Relaxed structures from a DFT study of Cr on W's site in WSe2 (P63/mmc)

They can include metastable forms and reference structures, such as a clean host or a free molecule. Learned potentials proposed many of the starting structures, and made any amorphous part.

A periodic cell (CrSe36W17), relaxed in r2SCAN+rVV10:
54
Lattice="9.9001 0 0 4.95 8.5737 0 0 0 13.1509" pbc="T T T"
Se 4.966 0.96 1.624
Se 3.312 3.819 1.626
Se 6.617 3.821 1.627
Se 4.966 6.679 1.626
Se 8.27 6.681 1.62
Se 11.563 6.68 1.623
Se 1.612 0.986 1.676
Se 8.316 0.991 1.678
Se 9.909 3.765 1.675
W 3.31 1.909 3.286
W 6.605 1.912 3.288
Cr 9.906 1.909 3.288
W 4.957 4.766 3.287
W 8.255 4.776 3.287
W 11.559 4.769 3.286
W 6.614 7.616 3.287
W 9.909 7.625 3.287
W 13.209 7.618 3.287
Se 1.613 0.987 4.897
Se 8.316 0.99 4.898
Se 3.312 3.818 4.947
Se 6.617 3.821 4.948
Se 9.911 3.763 4.898
Se 4.967 6.678 4.948
Se 4.965 0.96 4.95
Se 8.27 6.681 4.955
Se 11.563 6.679 4.951
Se 3.31 1.911 8.202
Se 6.612 1.911 8.202
Se 9.911 1.912 8.202
Se 4.961 4.769 8.204
Se 8.262 4.769 8.202
Se 11.561 4.769 8.202
Se 6.611 7.628 8.202
Se 9.911 7.628 8.204
Se 13.211 7.628 8.202
W 1.667 0.965 9.863
W 4.968 0.966 9.863
W 8.268 0.965 9.863
W 3.317 3.822 9.863
W 6.619 3.822 9.862
W 9.918 3.822 9.862
W 4.968 6.682 9.863
W 8.267 6.68 9.863
W 11.569 6.68 9.863
Se 3.311 1.911 11.523
Se 6.612 1.911 11.523
Se 9.911 1.911 11.523
Se 4.961 4.769 11.521
Se 8.262 4.769 11.523
Se 11.561 4.768 11.523
Se 6.612 7.628 11.523
Se 9.912 7.627 11.521
Se 13.211 7.628 11.523

A periodic cell (CrSe36W17, charge -2, atomic moments summing to 1.9 μB), relaxed in r2SCAN+rVV10:
54
Lattice="9.9001 0 0 4.95 8.5737 0 0 0 13.1509" pbc="T T T"
Se 4.959 0.943 1.564
Se 3.294 3.796 1.635
Se 6.615 3.804 1.633
Se 9.907 3.839 1.629
Se 4.957 6.64 1.611
Se 8.26 6.686 1.615
Se 11.545 6.691 1.605
Se 1.592 0.987 1.703
Se 8.304 0.977 1.699
W 3.375 1.87 3.284
W 6.528 1.885 3.285
Cr 9.878 2.028 3.284
W 4.952 4.752 3.284
W 8.256 4.796 3.284
W 11.555 4.803 3.284
W 13.209 7.543 3.285
W 6.588 7.556 3.285
W 9.898 7.653 3.285
Se 1.593 0.985 4.868
Se 8.302 0.975 4.872
Se 3.294 3.797 4.933
Se 6.616 3.806 4.934
Se 9.906 3.836 4.938
Se 4.955 0.941 5.006
Se 4.956 6.64 4.959
Se 8.26 6.685 4.954
Se 11.546 6.69 4.964
Se 3.298 1.901 8.191
Se 6.601 1.9 8.193
Se 9.899 1.904 8.192
Se 4.95 4.758 8.193
Se 8.251 4.76 8.194
Se 11.55 4.759 8.196
Se 6.597 7.618 8.194
Se 9.9 7.621 8.194
Se 13.201 7.622 8.19
W 1.652 0.956 9.859
W 4.95 0.955 9.86
W 8.257 0.954 9.86
W 3.307 3.807 9.86
W 6.604 3.81 9.859
W 9.902 3.81 9.861
W 4.95 6.669 9.859
W 8.255 6.67 9.859
W 11.556 6.675 9.859
Se 3.297 1.901 11.529
Se 6.601 1.9 11.527
Se 9.9 1.902 11.529
Se 4.951 4.759 11.527
Se 8.248 4.76 11.524
Se 11.551 4.76 11.522
Se 6.597 7.618 11.524
Se 9.901 7.619 11.525
Se 13.201 7.62 11.526

A periodic cell (CrSe36W17, charge -2, atomic moments summing to 3.6 μB), relaxed in r2SCAN+rVV10:
54
Lattice="9.9001 0 0 4.95 8.5737 0 0 0 13.1509" pbc="T T T"
Se 4.963 0.94 1.593
Se 3.292 3.816 1.623
Se 6.587 3.827 1.611
Se 9.89 3.821 1.637
Se 8.301 6.648 1.564
Se 11.519 6.657 1.564
Se 1.641 0.947 1.686
Se 8.284 0.97 1.709
Se 4.962 6.71 1.668
W 3.362 1.907 3.282
W 6.528 1.94 3.285
Cr 9.936 2.01 3.287
W 4.946 4.763 3.284
W 8.197 4.806 3.284
W 11.561 4.811 3.284
W 6.751 7.547 3.283
W 13.078 7.546 3.283
W 9.902 7.593 3.283
Se 1.641 0.949 4.878
Se 8.285 0.969 4.86
Se 3.292 3.815 4.943
Se 9.888 3.82 4.931
Se 4.962 6.709 4.902
Se 4.958 0.937 4.974
Se 6.586 3.827 4.956
Se 8.298 6.65 5.004
Se 11.521 6.658 5.003
Se 3.297 1.904 8.192
Se 6.6 1.901 8.191
Se 9.899 1.903 8.196
Se 4.949 4.763 8.194
Se 8.247 4.76 8.195
Se 11.548 4.759 8.193
Se 6.598 7.617 8.192
Se 9.903 7.621 8.199
Se 13.198 7.621 8.192
W 1.656 0.95 9.859
W 4.952 0.962 9.861
W 8.251 0.954 9.86
W 3.299 3.811 9.86
W 6.603 3.807 9.86
W 9.902 3.815 9.861
W 4.952 6.674 9.86
W 8.249 6.669 9.86
W 11.558 6.664 9.861
Se 3.295 1.903 11.529
Se 6.6 1.901 11.53
Se 9.9 1.901 11.525
Se 4.949 4.762 11.526
Se 8.245 4.759 11.525
Se 11.548 4.757 11.528
Se 6.598 7.618 11.528
Se 9.901 7.619 11.522
Se 13.199 7.621 11.528

A periodic cell (CrSe36W17, charge -1, atomic moments summing to 1 μB), relaxed in r2SCAN+rVV10:
54
Lattice="9.9001 0 0 4.95 8.5737 0 0 0 13.1509" pbc="T T T"
Se 4.953 0.958 1.617
Se 3.296 3.809 1.636
Se 6.623 3.811 1.634
Se 4.96 6.647 1.618
Se 8.265 6.69 1.612
Se 11.546 6.694 1.596
Se 1.595 0.971 1.69
Se 8.322 0.972 1.702
Se 9.913 3.824 1.657
W 3.317 1.901 3.29
W 6.582 1.905 3.289
Cr 9.903 2.003 3.289
W 4.956 4.754 3.289
W 8.258 4.805 3.289
W 11.56 4.819 3.289
W 13.199 7.546 3.289
W 6.596 7.556 3.289
W 9.907 7.63 3.289
Se 1.595 0.97 4.891
Se 8.324 0.972 4.876
Se 3.296 3.81 4.943
Se 6.623 3.811 4.945
Se 9.914 3.824 4.922
Se 4.954 0.957 4.963
Se 4.959 6.647 4.96
Se 8.266 6.689 4.967
Se 11.549 6.694 4.982
Se 3.311 1.91 8.197
Se 6.614 1.91 8.197
Se 9.912 1.911 8.197
Se 4.962 4.767 8.199
Se 8.262 4.768 8.198
Se 11.561 4.769 8.198
Se 6.612 7.628 8.198
Se 9.912 7.629 8.2
Se 13.213 7.628 8.197
W 1.665 0.964 9.862
W 4.967 0.964 9.862
W 8.268 0.963 9.862
W 3.316 3.819 9.862
W 6.617 3.819 9.862
W 9.916 3.819 9.862
W 4.967 6.677 9.862
W 8.266 6.678 9.862
W 11.568 6.679 9.861
Se 3.311 1.91 11.527
Se 6.614 1.909 11.527
Se 9.912 1.911 11.527
Se 4.962 4.767 11.525
Se 8.263 4.768 11.525
Se 11.562 4.769 11.525
Se 6.612 7.628 11.526
Se 9.914 7.627 11.524
Se 13.214 7.627 11.526

A periodic cell (CrSe76W37), relaxed in r2SCAN+rVV10:
114
Lattice="-11.5501 -8.5737 0 -13.2001 5.7158 0 -6.6001 0 -13.1509" pbc="T T T"
Se -16.551 -7.594 -11.479
Se -24.751 -4.764 -11.527
Se -21.449 -4.765 -11.53
Se -18.151 -4.822 -11.479
Se -14.852 -4.765 -11.53
Se -26.406 -1.907 -11.531
Se -23.102 -1.906 -11.527
Se -19.797 -1.909 -11.531
Se -16.505 -1.91 -11.531
Se -13.201 -1.905 -11.527
Se -9.899 -1.901 -11.531
Se -21.451 0.95 -11.527
Se -24.75 0.953 -11.527
Se -18.151 0.952 -11.527
Se -14.851 0.952 -11.526
Se -11.545 0.951 -11.531
Se -8.198 0.982 -11.477
Se -19.802 3.812 -11.53
Se -16.502 3.815 -11.532
Cr -18.151 -6.671 -9.863
W -14.849 -6.667 -9.864
W -26.403 -3.809 -9.863
W -23.099 -3.811 -9.863
W -19.802 -3.81 -9.863
W -16.498 -3.811 -9.863
W -13.201 -3.811 -9.863
W -24.754 -0.953 -9.863
W -21.447 -0.957 -9.863
W -18.15 -0.955 -9.863
W -14.853 -0.954 -9.863
W -11.548 -0.951 -9.863
W -8.25 -0.954 -9.863
W -23.098 1.909 -9.863
W -19.801 1.907 -9.863
W -16.501 1.911 -9.863
W -13.196 1.904 -9.863
W -9.901 1.907 -9.863
W -18.152 4.761 -9.864
Se -16.551 -7.593 -8.248
Se -21.449 -4.764 -8.197
Se -18.151 -4.822 -8.249
Se -14.852 -4.765 -8.197
Se -11.55 -4.763 -8.199
Se -26.406 -1.907 -8.196
Se -23.102 -1.906 -8.199
Se -19.796 -1.91 -8.195
Se -16.504 -1.91 -8.196
Se -13.201 -1.905 -8.2
Se -9.899 -1.901 -8.195
Se -21.45 0.95 -8.199
Se -18.15 0.952 -8.2
Se -14.851 0.952 -8.2
Se -11.545 0.951 -8.195
Se -8.198 0.982 -8.249
Se -19.801 3.812 -8.196
Se -16.502 3.816 -8.195
Se -13.201 3.81 -8.2
Se -18.15 -6.668 -4.951
Se -14.851 -6.668 -4.953
Se -11.55 -6.668 -4.954
Se -23.1 -3.81 -4.953
Se -19.799 -3.811 -4.953
Se -16.501 -3.811 -4.953
Se -13.2 -3.81 -4.953
Se -9.899 -3.81 -4.953
Se -21.449 -0.952 -4.953
Se -18.15 -0.952 -4.953
Se -14.85 -0.952 -4.952
Se -11.549 -0.952 -4.952
Se -8.25 -0.951 -4.953
Se -4.949 -0.951 -4.953
Se -19.8 1.906 -4.952
Se -16.5 1.906 -4.952
Se -13.199 1.906 -4.952
Se -9.899 1.905 -4.953
Se -14.85 4.764 -4.952
W -13.2 -7.621 -3.288
W -21.451 -4.763 -3.288
W -18.15 -4.764 -3.287
W -14.85 -4.764 -3.288
W -11.55 -4.764 -3.289
W -8.251 -4.764 -3.287
W -23.101 -1.905 -3.289
W -19.801 -1.906 -3.288
W -16.5 -1.906 -3.288
W -13.2 -1.906 -3.288
W -9.9 -1.906 -3.288
W -6.6 -1.905 -3.288
W -18.15 0.952 -3.288
W -14.85 0.952 -3.288
W -11.55 0.953 -3.288
W -8.25 0.953 -3.287
W -4.95 0.953 -3.287
W -16.5 3.811 -3.287
W -13.2 3.811 -3.287
Se -14.848 -6.668 -1.622
Se -11.549 -6.668 -1.624
Se -23.099 -3.809 -1.622
Se -19.8 -3.81 -1.623
Se -16.499 -3.81 -1.623
Se -13.198 -3.811 -1.622
Se -9.9 -3.81 -1.622
Se -6.599 -3.81 -1.623
Se -21.45 -0.953 -1.622
Se -18.15 -0.952 -1.623
Se -14.849 -0.952 -1.623
Se -11.549 -0.952 -1.623
Se -8.249 -0.952 -1.623
Se -4.949 -0.952 -1.623
Se -16.499 1.906 -1.623
Se -13.199 1.906 -1.623
Se -9.9 1.907 -1.623
Se -6.599 1.906 -1.621
Se -14.849 4.765 -1.622

A periodic cell (CrSe76W37, charge -2, atomic moments summing to 1.9 μB), relaxed in r2SCAN+rVV10:
114
Lattice="-11.5501 -8.5737 0 -13.2001 5.7158 0 -6.6001 0 -13.1509" pbc="T T T"
Se -24.744 -4.771 -11.519
Se -21.439 -4.775 -11.52
Se -14.85 -4.771 -11.521
Se -18.144 -4.739 -11.518
Se -26.39 -1.922 -11.546
Se -23.096 -1.912 -11.526
Se -19.795 -1.894 -11.532
Se -16.498 -1.893 -11.536
Se -13.2 -1.911 -11.522
Se -9.908 -1.911 -11.54
Se -24.75 0.943 -11.523
Se -21.454 0.948 -11.525
Se -11.556 0.937 -11.543
Se -18.144 0.955 -11.526
Se -14.848 0.953 -11.526
Se -8.206 0.966 -11.46
Se -19.799 3.789 -11.535
Se -16.493 3.812 -11.54
Se -16.558 -7.591 -11.447
W -14.789 -6.676 -9.863
Cr -18.179 -6.554 -9.863
W -26.401 -3.811 -9.863
W -23.09 -3.816 -9.863
W -19.806 -3.782 -9.863
W -16.475 -3.774 -9.863
W -13.201 -3.819 -9.863
W -24.755 -0.973 -9.863
W -21.447 -0.955 -9.863
W -14.854 -0.952 -9.863
W -11.547 -0.954 -9.863
W -8.25 -1.029 -9.863
W -18.145 -0.948 -9.863
W -23.107 1.909 -9.863
W -19.8 1.899 -9.863
W -16.491 1.916 -9.863
W -13.192 1.887 -9.863
W -9.947 1.889 -9.863
W -18.151 4.692 -9.863
Se -16.558 -7.591 -8.279
Se -8.206 0.966 -8.266
Se -21.439 -4.775 -8.206
Se -14.85 -4.771 -8.205
Se -11.549 -4.773 -8.203
Se -18.144 -4.739 -8.208
Se -26.389 -1.922 -8.18
Se -23.096 -1.913 -8.201
Se -19.795 -1.895 -8.195
Se -16.498 -1.893 -8.191
Se -13.2 -1.911 -8.204
Se -9.908 -1.912 -8.186
Se -21.454 0.948 -8.202
Se -11.556 0.937 -8.183
Se -18.144 0.955 -8.2
Se -14.848 0.953 -8.2
Se -19.799 3.789 -8.191
Se -16.493 3.812 -8.186
Se -13.194 3.803 -8.207
Se -18.149 -6.668 -4.955
Se -14.851 -6.669 -4.953
Se -11.55 -6.668 -4.952
Se -23.101 -3.81 -4.952
Se -19.8 -3.81 -4.954
Se -16.5 -3.811 -4.954
Se -13.199 -3.811 -4.952
Se -9.9 -3.811 -4.951
Se -21.451 -0.953 -4.951
Se -18.151 -0.953 -4.952
Se -14.849 -0.953 -4.952
Se -11.55 -0.953 -4.953
Se -8.249 -0.951 -4.955
Se -4.949 -0.95 -4.955
Se -19.8 1.904 -4.953
Se -16.5 1.907 -4.952
Se -13.2 1.907 -4.952
Se -9.898 1.906 -4.955
Se -14.849 4.764 -4.952
W -13.199 -7.62 -3.287
W -21.45 -4.762 -3.288
W -18.15 -4.763 -3.289
W -14.849 -4.763 -3.287
W -11.549 -4.763 -3.286
W -8.25 -4.763 -3.286
W -23.101 -1.904 -3.286
W -19.8 -1.905 -3.287
W -16.5 -1.906 -3.288
W -13.199 -1.906 -3.287
W -9.899 -1.905 -3.288
W -6.599 -1.905 -3.289
W -18.15 0.953 -3.287
W -14.849 0.953 -3.288
W -11.549 0.953 -3.289
W -8.248 0.954 -3.29
W -4.95 0.954 -3.288
W -16.499 3.813 -3.288
W -13.2 3.812 -3.286
Se -14.849 -6.669 -1.622
Se -11.55 -6.668 -1.62
Se -23.1 -3.809 -1.621
Se -19.8 -3.811 -1.623
Se -16.5 -3.811 -1.623
Se -13.199 -3.811 -1.621
Se -9.9 -3.81 -1.621
Se -6.599 -3.809 -1.622
Se -21.452 -0.953 -1.62
Se -18.15 -0.953 -1.623
Se -14.85 -0.953 -1.623
Se -11.549 -0.952 -1.623
Se -8.249 -0.952 -1.625
Se -4.95 -0.952 -1.624
Se -16.499 1.906 -1.623
Se -13.199 1.904 -1.622
Se -9.9 1.906 -1.625
Se -6.6 1.906 -1.623
Se -14.85 4.766 -1.621

A periodic cell (CrSe76W37, charge -1, atomic moments summing to 1 μB), relaxed in r2SCAN+rVV10:
114
Lattice="-11.5501 -8.5737 0 -13.2001 5.7158 0 -6.6001 0 -13.1509" pbc="T T T"
Se -16.578 -7.612 -11.458
Se -24.751 -4.768 -11.521
Se -21.443 -4.77 -11.522
Se -14.87 -4.771 -11.521
Se -18.155 -4.742 -11.508
Se -26.419 -1.915 -11.53
Se -23.112 -1.911 -11.526
Se -19.808 -1.886 -11.532
Se -16.502 -1.886 -11.533
Se -13.204 -1.909 -11.522
Se -9.911 -1.912 -11.541
Se -24.764 0.945 -11.523
Se -21.466 0.946 -11.525
Se -11.541 0.944 -11.53
Se -18.148 0.952 -11.525
Se -14.847 0.955 -11.525
Se -8.182 0.962 -11.456
Se -19.806 3.773 -11.537
Se -16.501 3.807 -11.54
W -14.853 -6.679 -9.862
Cr -18.155 -6.539 -9.862
W -26.412 -3.816 -9.862
W -23.099 -3.814 -9.862
W -19.805 -3.776 -9.863
W -16.507 -3.775 -9.862
W -13.214 -3.818 -9.862
W -24.767 -0.964 -9.862
W -21.464 -0.954 -9.862
W -11.547 -0.958 -9.862
W -8.248 -1.034 -9.863
W -18.153 -0.948 -9.862
W -14.853 -0.948 -9.862
W -23.118 1.909 -9.862
W -19.808 1.889 -9.862
W -16.495 1.913 -9.862
W -13.193 1.897 -9.862
W -9.909 1.896 -9.863
W -18.165 4.683 -9.862
Se -16.578 -7.612 -8.266
Se -8.181 0.962 -8.269
Se -21.443 -4.77 -8.204
Se -14.87 -4.771 -8.203
Se -11.564 -4.771 -8.201
Se -18.156 -4.742 -8.217
Se -26.419 -1.915 -8.194
Se -23.112 -1.911 -8.199
Se -19.808 -1.887 -8.193
Se -16.502 -1.886 -8.191
Se -13.204 -1.91 -8.202
Se -9.911 -1.912 -8.184
Se -21.467 0.946 -8.2
Se -11.541 0.944 -8.194
Se -18.149 0.952 -8.199
Se -14.847 0.955 -8.199
Se -19.806 3.774 -8.187
Se -16.501 3.807 -8.184
Se -13.201 3.806 -8.204
Se -18.149 -6.668 -4.952
Se -14.851 -6.669 -4.953
Se -11.55 -6.668 -4.952
Se -23.1 -3.811 -4.951
Se -19.8 -3.811 -4.951
Se -16.5 -3.811 -4.951
Se -13.2 -3.811 -4.951
Se -9.899 -3.811 -4.951
Se -21.45 -0.953 -4.95
Se -18.15 -0.953 -4.95
Se -14.85 -0.953 -4.951
Se -11.55 -0.953 -4.952
Se -8.249 -0.951 -4.953
Se -4.95 -0.951 -4.952
Se -19.8 1.904 -4.951
Se -16.5 1.905 -4.951
Se -13.199 1.906 -4.951
Se -9.898 1.905 -4.953
Se -14.849 4.763 -4.951
W -13.2 -7.62 -3.288
W -21.45 -4.763 -3.287
W -18.15 -4.763 -3.287
W -14.85 -4.764 -3.287
W -11.55 -4.763 -3.287
W -8.25 -4.764 -3.286
W -23.1 -1.905 -3.287
W -19.801 -1.905 -3.286
W -16.5 -1.906 -3.287
W -13.2 -1.905 -3.287
W -9.899 -1.905 -3.288
W -6.6 -1.905 -3.288
W -18.15 0.953 -3.287
W -14.849 0.953 -3.288
W -11.549 0.953 -3.288
W -8.249 0.953 -3.288
W -4.949 0.953 -3.287
W -16.5 3.811 -3.287
W -13.199 3.811 -3.286
Se -14.848 -6.669 -1.622
Se -11.55 -6.668 -1.623
Se -23.1 -3.81 -1.622
Se -19.8 -3.811 -1.623
Se -16.5 -3.811 -1.623
Se -13.199 -3.811 -1.623
Se -9.901 -3.81 -1.623
Se -6.6 -3.81 -1.623
Se -21.452 -0.954 -1.621
Se -18.15 -0.953 -1.623
Se -14.85 -0.953 -1.623
Se -11.549 -0.953 -1.624
Se -8.249 -0.952 -1.624
Se -4.95 -0.953 -1.624
Se -16.499 1.905 -1.624
Se -13.199 1.904 -1.623
Se -9.9 1.905 -1.624
Se -6.599 1.905 -1.622
Se -14.85 4.765 -1.622

A periodic cell (CrSe36W17), relaxed in HSE06:
54
Lattice="9.9001 0 0 4.95 8.5737 0 0 0 13.1509" pbc="T T T"
Se 4.965 0.959 1.633
Se 3.311 3.818 1.635
Se 6.616 3.821 1.636
Se 4.965 6.678 1.636
Se 8.269 6.681 1.629
Se 11.562 6.68 1.633
Se 1.611 0.985 1.685
Se 8.315 0.99 1.687
Se 9.908 3.764 1.684
W 3.311 1.91 3.286
W 6.605 1.913 3.288
Cr 9.907 1.91 3.287
W 4.958 4.766 3.287
W 8.256 4.777 3.287
W 11.56 4.77 3.286
W 6.615 7.617 3.287
W 9.91 7.626 3.287
W 13.209 7.619 3.287
Se 1.612 0.986 4.887
Se 4.964 0.959 4.941
Se 8.315 0.989 4.888
Se 3.311 3.817 4.938
Se 6.616 3.82 4.939
Se 9.91 3.763 4.888
Se 4.966 6.677 4.938
Se 8.269 6.68 4.945
Se 11.562 6.678 4.941
Se 3.311 1.912 8.211
Se 6.613 1.912 8.211
Se 9.912 1.912 8.212
Se 4.962 4.77 8.213
Se 8.263 4.77 8.212
Se 11.562 4.77 8.211
Se 6.612 7.629 8.212
Se 9.912 7.628 8.213
Se 13.212 7.629 8.211
W 1.667 0.965 9.863
W 4.967 0.966 9.863
W 8.268 0.965 9.863
W 3.316 3.822 9.863
W 6.618 3.822 9.862
W 9.917 3.822 9.862
W 4.967 6.681 9.863
W 8.267 6.68 9.863
W 11.568 6.679 9.863
Se 3.312 1.912 11.514
Se 6.613 1.912 11.514
Se 9.912 1.912 11.513
Se 4.962 4.77 11.512
Se 8.263 4.769 11.513
Se 11.562 4.769 11.514
Se 6.612 7.628 11.514
Se 9.913 7.628 11.512
Se 13.212 7.628 11.514

A periodic cell (CrSe36W17, charge -1, net moment 1 μB), relaxed in HSE06:
54
Lattice="9.9001 0 0 4.95 8.5737 0 0 0 13.1509" pbc="T T T"
Se 4.955 0.955 1.624
Se 4.96 6.638 1.628
Se 8.263 6.695 1.621
Se 11.549 6.698 1.61
Se 1.598 0.966 1.699
Se 8.323 0.971 1.712
Se 3.29 3.803 1.653
Se 6.625 3.807 1.651
Se 9.911 3.844 1.659
W 3.321 1.888 3.289
W 6.576 1.896 3.289
Cr 9.911 2.017 3.289
W 4.953 4.748 3.289
W 8.257 4.818 3.289
W 11.552 4.824 3.289
W 6.589 7.547 3.289
W 13.207 7.543 3.288
W 9.905 7.634 3.289
Se 1.598 0.965 4.88
Se 8.324 0.97 4.864
Se 3.29 3.804 4.925
Se 6.626 3.807 4.927
Se 9.911 3.845 4.918
Se 4.959 6.638 4.949
Se 4.955 0.955 4.954
Se 8.264 6.694 4.957
Se 11.551 6.698 4.967
Se 3.31 1.91 8.21
Se 6.614 1.91 8.21
Se 9.912 1.911 8.21
Se 4.962 4.766 8.212
Se 8.262 4.768 8.211
Se 11.561 4.768 8.211
Se 6.612 7.628 8.211
Se 9.912 7.628 8.213
Se 13.213 7.628 8.211
W 1.666 0.964 9.862
W 4.968 0.965 9.862
W 8.269 0.964 9.863
W 3.317 3.82 9.862
W 6.618 3.819 9.863
W 9.918 3.82 9.863
W 4.968 6.678 9.862
W 8.267 6.679 9.863
W 11.569 6.679 9.862
Se 3.311 1.91 11.515
Se 6.614 1.909 11.515
Se 9.912 1.911 11.515
Se 4.962 4.766 11.513
Se 8.262 4.768 11.514
Se 11.562 4.768 11.513
Se 6.611 7.627 11.514
Se 9.914 7.627 11.512
Se 13.214 7.627 11.514

A periodic cell (CrSe36W17, charge -2, net moment 2 μB), relaxed in HSE06:
54
Lattice="9.9001 0 0 4.95 8.5737 0 0 0 13.1509" pbc="T T T"
Se 4.957 0.939 1.571
Se 6.621 3.801 1.65
Se 9.907 3.851 1.639
Se 4.959 6.632 1.623
Se 8.257 6.693 1.627
Se 11.547 6.694 1.618
Se 1.591 0.987 1.715
Se 8.296 0.973 1.707
Se 3.293 3.793 1.652
W 3.38 1.863 3.284
W 6.521 1.874 3.285
Cr 9.869 2.03 3.283
W 4.953 4.743 3.284
W 8.255 4.808 3.284
W 11.559 4.811 3.284
W 13.214 7.539 3.284
W 6.581 7.554 3.285
W 9.897 7.655 3.285
Se 1.591 0.986 4.855
Se 8.295 0.971 4.863
Se 3.293 3.794 4.916
Se 6.622 3.802 4.918
Se 9.906 3.849 4.929
Se 4.958 6.632 4.946
Se 8.257 6.692 4.942
Se 4.955 0.938 4.999
Se 11.549 6.693 4.951
Se 3.298 1.901 8.204
Se 6.602 1.901 8.206
Se 9.899 1.904 8.205
Se 4.949 4.758 8.206
Se 8.251 4.76 8.207
Se 11.55 4.76 8.208
Se 6.598 7.619 8.206
Se 9.899 7.62 8.208
Se 13.201 7.621 8.205
W 1.653 0.957 9.859
W 4.954 0.956 9.86
W 8.258 0.955 9.86
W 3.306 3.809 9.86
W 6.605 3.812 9.86
W 9.904 3.811 9.861
W 4.954 6.669 9.859
W 8.255 6.67 9.859
W 11.557 6.672 9.859
Se 3.297 1.901 11.515
Se 6.602 1.901 11.514
Se 9.9 1.902 11.516
Se 4.95 4.759 11.514
Se 8.249 4.76 11.513
Se 11.551 4.76 11.512
Se 6.598 7.619 11.512
Se 9.901 7.618 11.511
Se 13.201 7.619 11.513

A periodic cell (CrSe36W17), relaxed in DD-RSH-CAM:
54
Lattice="9.9001 0 0 4.95 8.5737 0 0 0 13.1509" pbc="T T T"
Se 4.962 0.96 1.633
Se 3.312 3.819 1.631
Se 6.619 3.819 1.631
Se 4.965 6.682 1.631
Se 8.27 6.681 1.623
Se 11.56 6.677 1.63
Se 1.612 0.985 1.691
Se 8.316 0.99 1.692
Se 9.909 3.764 1.69
W 3.31 1.914 3.287
W 6.603 1.913 3.288
Cr 9.908 1.909 3.287
W 4.961 4.769 3.287
W 8.256 4.779 3.288
W 11.562 4.768 3.287
W 6.618 7.614 3.287
W 9.909 7.625 3.287
W 13.207 7.615 3.287
Se 1.612 0.985 4.883
Se 4.962 0.959 4.941
Se 8.316 0.99 4.882
Se 3.312 3.818 4.942
Se 6.619 3.819 4.943
Se 9.91 3.763 4.884
Se 4.966 6.682 4.943
Se 11.56 6.676 4.944
Se 8.27 6.68 4.952
Se 3.311 1.912 8.207
Se 6.612 1.912 8.207
Se 9.912 1.912 8.208
Se 4.962 4.77 8.21
Se 8.262 4.77 8.207
Se 11.561 4.77 8.207
Se 6.612 7.629 8.208
Se 9.912 7.629 8.209
Se 13.212 7.629 8.207
W 1.667 0.965 9.863
W 4.967 0.966 9.863
W 8.267 0.964 9.863
W 3.316 3.822 9.863
W 6.618 3.822 9.863
W 9.917 3.822 9.862
W 4.967 6.681 9.863
W 8.267 6.68 9.863
W 11.568 6.68 9.863
Se 3.311 1.911 11.518
Se 6.613 1.911 11.518
Se 9.912 1.912 11.517
Se 4.962 4.769 11.516
Se 8.263 4.769 11.517
Se 11.562 4.769 11.518
Se 6.612 7.628 11.518
Se 9.913 7.628 11.516
Se 13.212 7.628 11.518

A periodic cell (CrSe36W17, charge -1, net moment 1 μB), relaxed in DD-RSH-CAM:
54
Lattice="9.9001 0 0 4.95 8.5737 0 0 0 13.1509" pbc="T T T"
Se 4.958 0.948 1.609
Se 9.906 3.868 1.65
Se 4.959 6.639 1.625
Se 8.264 6.701 1.607
Se 11.55 6.703 1.603
Se 1.627 0.949 1.678
Se 8.303 0.963 1.695
Se 3.283 3.799 1.656
Se 6.624 3.805 1.651
W 3.34 1.871 3.288
W 6.563 1.887 3.288
Cr 9.921 1.995 3.288
W 4.952 4.753 3.289
W 8.249 4.843 3.288
W 11.548 4.842 3.288
W 6.6 7.541 3.288
W 13.204 7.544 3.288
W 9.905 7.638 3.288
Se 1.628 0.949 4.899
Se 8.303 0.961 4.881
Se 3.283 3.799 4.921
Se 6.625 3.805 4.925
Se 9.906 3.868 4.927
Se 4.958 0.947 4.968
Se 4.958 6.639 4.952
Se 8.264 6.7 4.969
Se 11.552 6.703 4.973
Se 3.31 1.911 8.207
Se 6.614 1.91 8.207
Se 9.912 1.912 8.207
Se 4.962 4.766 8.208
Se 8.262 4.769 8.208
Se 11.561 4.769 8.207
Se 6.611 7.628 8.208
Se 9.912 7.629 8.21
Se 13.213 7.628 8.208
W 1.665 0.964 9.863
W 4.966 0.965 9.863
W 8.268 0.964 9.863
W 3.316 3.819 9.863
W 6.617 3.819 9.863
W 9.917 3.821 9.863
W 4.967 6.677 9.863
W 8.265 6.679 9.863
W 11.569 6.679 9.862
Se 3.31 1.91 11.519
Se 6.614 1.909 11.519
Se 9.912 1.911 11.519
Se 4.962 4.766 11.518
Se 8.262 4.768 11.517
Se 11.562 4.769 11.518
Se 6.611 7.628 11.518
Se 9.914 7.627 11.516
Se 13.214 7.627 11.518

A periodic cell (CrSe36W17, charge -2, net moment 2 μB), relaxed in DD-RSH-CAM:
54
Lattice="9.9001 0 0 4.95 8.5737 0 0 0 13.1509" pbc="T T T"
Se 4.952 0.934 1.561
Se 9.906 3.867 1.636
Se 4.961 6.629 1.62
Se 8.255 6.706 1.614
Se 11.549 6.699 1.608
Se 1.609 0.974 1.692
Se 8.272 0.958 1.687
Se 3.292 3.792 1.653
Se 6.631 3.797 1.654
W 3.388 1.855 3.285
W 6.511 1.857 3.284
Cr 9.866 2.001 3.282
W 4.957 4.742 3.284
W 8.259 4.841 3.284
W 11.565 4.83 3.284
W 13.211 7.538 3.284
W 6.586 7.555 3.285
W 9.896 7.657 3.285
Se 1.61 0.974 4.878
Se 8.271 0.956 4.882
Se 3.291 3.793 4.915
Se 6.632 3.797 4.913
Se 9.906 3.866 4.931
Se 4.96 6.629 4.95
Se 4.95 0.933 5.009
Se 8.255 6.705 4.956
Se 11.55 6.698 4.96
Se 3.298 1.901 8.201
Se 6.602 1.902 8.202
Se 9.899 1.905 8.201
Se 4.95 4.759 8.201
Se 8.25 4.761 8.203
Se 11.55 4.76 8.203
Se 6.598 7.62 8.202
Se 9.9 7.62 8.205
Se 13.202 7.621 8.202
W 1.653 0.956 9.859
W 4.953 0.957 9.86
W 8.257 0.956 9.86
W 3.305 3.81 9.859
W 6.604 3.812 9.86
W 9.904 3.813 9.861
W 4.954 6.669 9.859
W 8.253 6.671 9.86
W 11.557 6.671 9.859
Se 3.297 1.902 11.518
Se 6.602 1.902 11.518
Se 9.9 1.903 11.519
Se 4.95 4.759 11.518
Se 8.249 4.761 11.516
Se 11.551 4.761 11.516
Se 6.598 7.62 11.516
Se 9.902 7.618 11.514
Se 13.202 7.619 11.516
